Relaxed structures: SiO2

One point defect at a time was put into SiO2: Si vacancy; H interstitial. The perfect cell has 48 atoms. Its lattice was held, and the atoms relaxed.

A neutral Si vacancy in SiO2 (P42/mnm), 48-atom cell, spin-polarized, relaxed in PBE:
{"group": "Fmmm", "cell": {"a": 10.762, "b": 11.982, "c": 11.982}, "sites": [["O", "8i", 0, 0, 0.1492], ["O", "8i", 0, 0, 0.3407], ["O", "16j", 0.25, 0.25, 0.0979], ["O", "16m", 0, 0.25, 0.4029], ["O", "16n", 0.2496, 0, 0.3462], ["O", "16o", 0.1249, 0.0972, 0], ["O", "16o", 0.1365, 0.1046, 0.5], ["O", "32p", 0.1252, 0.1538, 0.2493], ["Si", "4a", 0, 0, 0], ["Si", "8c", 0, 0.25, 0.25], ["Si", "8f", 0.25, 0.25, 0.25], ["Si", "8g", 0.2442, 0, 0.5], ["Si", "16n", 0.1232, 0, 0.2504], ["Si", "16o", 0.1241, 0.2495, 0.5]]}

A neutral H interstitial in SiO2 (P42/mnm), 48-atom cell, relaxed in PBE:
49
Lattice="4.2362 4.2362 5.3809 -4.2362 4.2362 -5.3809 -4.2362 4.2362 5.3809" pbc="T T T"
O -3.454 3.501 -4.036
O -5.085 5.101 -4.036
Si -4.276 4.296 -2.687
O -2.961 5.575 -2.691
Si -2.107 2.147 -1.353
O -3.4 3.452 -1.374
O -5.065 5.083 -1.334
Si -6.343 6.383 -1.337
Si -2.131 6.395 -1.345
Si -0.039 0.06 -0.004
O -1.289 2.97 -0.001
Si -4.173 4.224 -0.049
Si -0.019 4.283 -0.004
O -2.976 5.574 0.013
O -5.531 7.217 0.012
O -1.307 7.211 0
Si -2.114 2.151 1.345
O -3.404 3.456 1.345
O 0.869 3.496 1.345
O -0.84 5.091 1.345
Si -2.129 6.4 1.345
Si -6.455 6.545 1.345
O -3.412 7.699 1.345
O -5.061 9.321 1.345
O -1.289 2.97 2.692
Si -4.173 4.224 2.739
Si -0.019 4.283 2.694
O -2.976 5.574 2.678
O 1.279 5.605 2.68
O -5.531 7.217 2.679
O -1.307 7.211 2.69
Si -4.227 8.518 2.695
O -2.945 9.818 2.697
O 0.822 3.465 4.031
O -5.065 5.083 4.024
O -0.839 5.093 4.035
Si -2.131 6.395 4.036
O -3.414 7.701 4.04
O -5.076 9.329 4.037
O -3.4 3.452 4.064
Si 0.009 4.282 5.376
O -2.961 5.575 5.382
O 1.291 5.581 5.375
O -1.282 7.194 5.381
O -2.957 9.841 5.391
Si -2.111 6.333 6.726
H -1.742 8.65 6.726
O -0.936 9.247 6.726
O -1.282 7.194 8.072
